Computed properties of Ti3Pt3Ge2Si (I-4m2)

The starting structure is that of TiPtGe (F-43m), with 1/3 of the Ge replaced by Si in one ordered arrangement.

Structure relaxed by PBE in the program GPAW. Relaxed separately: the machine-learned potential PET-OMat-S+D3(BJ).

Computing times, on virtual CPUs of a shared server
Method | k-points | One run
PBE (GPAW) | 6×6×6 | 11 min on 2 CPUs
PET-OMat-S+D3(BJ) | n/a | under 1 s on 1 CPU
One run is the wall time to compute the 9-atom cell from scratch, at fixed geometry with those k-points, plus any analysis of its bands, orbitals and charges, which differs between methods.

Spin-orbit coupling is left out of the properties listed below, though the crystal holds Pt.

Property | PBE | PET-OMat-S+D3(BJ)
Band gap (eV) | 0.87 | n/a
Formation energy (eV/atom) | −0.878 | −0.884
Volume per atom (Å³) | 17.63 | 17.05
Bulk modulus (GPa) | 156 | 165
Harmonic-mean hole mass (m_e) | 0.69 | n/a
Shear modulus (GPa) | 62 | 62
Highest TO phonon at Γ (cm⁻¹) | 321 | 344

In PBE the gap is indirect; the valence edge is mainly Ti d; the conduction edge is mainly Ti d.

At 0 K, PBE finds no imaginary vibration at the zone centre.

Tetragonal, I-4m2 (No. 119), with a = 4.212 Å, c = 17.886 Å
Si 2a (0, 0, 0)
Ti 4e (0, 0, 0.1654), 2b (0, 0, 1/2)
Ge 4e (0, 0, 0.3338)
Pt 4f (0, 1/2, 0.0805), 2d (1/2, 0, 1/4)